Mn4SnC2As (P-6m2)

Mn4SnC2As was modelled from Cr4GeC2As (P-6m2) by replacing Cr by Mn, then replacing Ge by Sn.

The geometry is from PBEsol (VASP, 520 eV cutoff) under symmetry constraints. Values from the hybrid HSE06 (our DFT code) follow a separate relaxation.

Computing times, on virtual CPUs of a shared AMD EPYC server
Method | k-points | One run
PBEsol (VASP) | 15×15×3 | not given
r2SCAN (our DFT code) | 15×15×3 | 1.8 min on 4 CPUs
HSEsol (our DFT code) | 12×12×3 | 58 s on 12 CPUs
HSE06 (our DFT code) | 12×12×3 | 68 s on 12 CPUs
PBEsol+DMFT (w2dynamics) | 20×20×4 | not given
One run is the wall time to compute the 8-atom cell from scratch, at fixed geometry with those k-points, plus any analysis of its bands, orbitals and charges, which differs between methods. DMFT's k-points and times are for primitive cells, which can have fewer atoms, and one run covers its bands and all the iterations of its loop.

The formation energy's elemental references include diamond-cubic C and antiferromagnetic fcc Mn. The anisotropy is the energy with the spins across an axis, as a mean over such directions, less that with them along it. Here that axis is the crystal's main axis of symmetry. It is the spin-orbit part alone, with no dipolar or shape energy, for a perfectly ordered crystal at 0 K, from the magnetic force theorem on a finer k-mesh than the one listed (in the first method, 25×25×6). In tests on 17 metals, PBEsol gave the measured sign for 16, but came within a factor of two for only 10. HSE06 tends to make a metal's bands too wide and its moments too large, so a GGA is often nearer to measurement. Bulk Mn4SnC2As was computed with parallel spins. At its relaxed geometry under PBEsol, the lower of two antiparallel starts ends about 25 meV per magnetic atom lower, so the moment, gap and stability given are not the ground state's.

The crystal is hexagonal (P-6m2). Its primitive cell in extended XYZ format, in Å:
8
Lattice="3.0222 0 0 -1.5111 2.6173 0 0 0 11.6068" pbc="T T T"
C 1.511 0.872 3.036
C 1.511 0.872 8.571
Mn 0 0 4.059
Mn 0 0 7.547
Mn 0 1.745 2.151
Mn 0 1.745 9.456
Sn 0 0 0
As 0 1.745 5.803

At 0 K, PBEsol in our DFT code finds no imaginary vibration at the zone centre.

Property | Method and value
Formation energy (eV/atom) | PBEsol gives −0.086
Spin moment per atom (μB) | PBEsol gives 0.83, HSE06 gives 1.89
Volume per atom (Å³) | PBEsol gives 11.48
Magnetocrystalline anisotropy (positive for an easy axis), in meV/atom | PBEsol gives −0.028

It has no band gap in PBEsol, and the states at the Fermi level are mainly Mn d. It has none in HSEsol or HSE06 either. VdW-DF2 in the program VASP disagrees on the volume per atom, giving 13.28 Å³. Dynamical mean-field theory (PBEsol+DMFT in w2dynamics; U = 6 eV and J = 0.76 eV on Mn d; a static U of 2 eV on As p) describes the paramagnet at 600 K. Such results depend on U and J, and some true Mott insulators stay metals. The paramagnet is a metal whose quasiparticles are damped, so its mass enhancement is rough. It has a mass enhancement of 2.9 and unscreened d moments of up to 1.4 μB.